Relaxed structures: RbInZr2O6

Hydrostatic pressure was applied to RbInZr2O6. The atoms and the lattice relaxed at each pressure.

RbInZr2O6 (I-42m), at 2 GPa, relaxed in PBE (VASP):
{"group": "I-42m", "cell": {"a": 5.714, "c": 8.304}, "sites": [["In", "2a", 0, 0, 0], ["O", "4c", 0, 0.5, 0], ["O", "8i", 0.1754, 0.1754, 0.796], ["Rb", "2b", 0, 0, 0.5], ["Zr", "4d", 0, 0.5, 0.25]]}

RbInZr2O6 (I-42m), at 4 GPa, relaxed in PBE (VASP):
{"group": "I-42m", "cell": {"a": 5.683, "c": 8.29}, "sites": [["In", "2a", 0, 0, 0], ["O", "4c", 0, 0.5, 0], ["O", "8i", 0.175, 0.175, 0.7959], ["Rb", "2b", 0, 0, 0.5], ["Zr", "4d", 0, 0.5, 0.25]]}

RbInZr2O6 (I-42m), at 6 GPa, relaxed in PBE (VASP):
{"group": "I-42m", "cell": {"a": 5.654, "c": 8.277}, "sites": [["In", "2a", 0, 0, 0], ["O", "4c", 0, 0.5, 0], ["O", "8i", 0.1746, 0.1746, 0.7959], ["Rb", "2b", 0, 0, 0.5], ["Zr", "4d", 0, 0.5, 0.25]]}
